Crystal record: CsNaCdS2 (I-4m2)

The starting structure is a calculated one from the Open Quantum Materials Database.

How was it computed?
The geometry is from PBEsol (Quantum ESPRESSO, 45 Ry cutoff) under symmetry constraints. Single-point runs followed with the hybrid HSE06 (VASP).

Computing times, on virtual CPUs of a shared Intel Xeon server
Method | k-points | One run
PBEsol (Quantum ESPRESSO) | 6×6×6 | 2.5 min on 1 CPU
r2SCAN (VASP) | 6×6×6 | not given
r2SCAN-L (VASP) | 6×6×6 | not given
HSE06 (VASP) | 3×3×3 | not given
DSH (VASP) | 3×3×3 | not given
One run is the wall time to compute the 5-atom cell from scratch, at fixed geometry with those k-points, plus any analysis of its bands, orbitals and charges, which differs between methods. One run of DSH (VASP) leaves out the run for its permittivity.

The formation energy's elemental references include the S8 molecule. A mobility here is the drift mobility that phonons alone allow, with no impurities, defects or alloy disorder; a Hall mobility can be 0.6 to 2 times that. It is from the Boltzmann equation at the PBEsol geometry, with bands fitted to a separate HSE06 run and spin–orbit coupling added. The phonons and couplings are PBEsol's, as the program for them takes no meta-GGA. The phonons are adjusted to match the speeds of sound and zone-centre vibrations of PBEsol (Quantum ESPRESSO), and PBEsol's permittivity is lowered by a rule tuned to measured ones. In tests with r2SCAN the mobility was 0.7 to 1.2 times the highest measured one for the purest crystals (Si, Ge, GaAs and InP). Across 33 crystals this ratio was typically 1.3, as it was with PBEsol, and between 0.8 and 5 in four cases out of five. A change of under about 10% can be numerical.

What does the calculation predict?
Band gap (eV): PBEsol gives 1.67, HSE06 gives 2.79
Formation energy (eV/atom): PBEsol gives −0.969
Volume per atom (Å³): PBEsol gives 27.03
Electron mobility at 300 K (mean over directions), in cm²/(V s): PBEsol gives 75.6

In PBEsol the gap is direct; the valence edge is mainly S p.

What is known of its stability?
At 0 K, PBEsol finds no imaginary vibration at the zone centre.

Where are the atoms?
The crystal is tetragonal, I-4m2 (No. 119), with a = 4.385 Å, c = 14.058 Å. Its sites are Na 2d (1/2, 0, 1/4); S 4e (0, 0, 0.3539); Cd 2c (0, 1/2, 1/4); Cs 2a (0, 0, 0).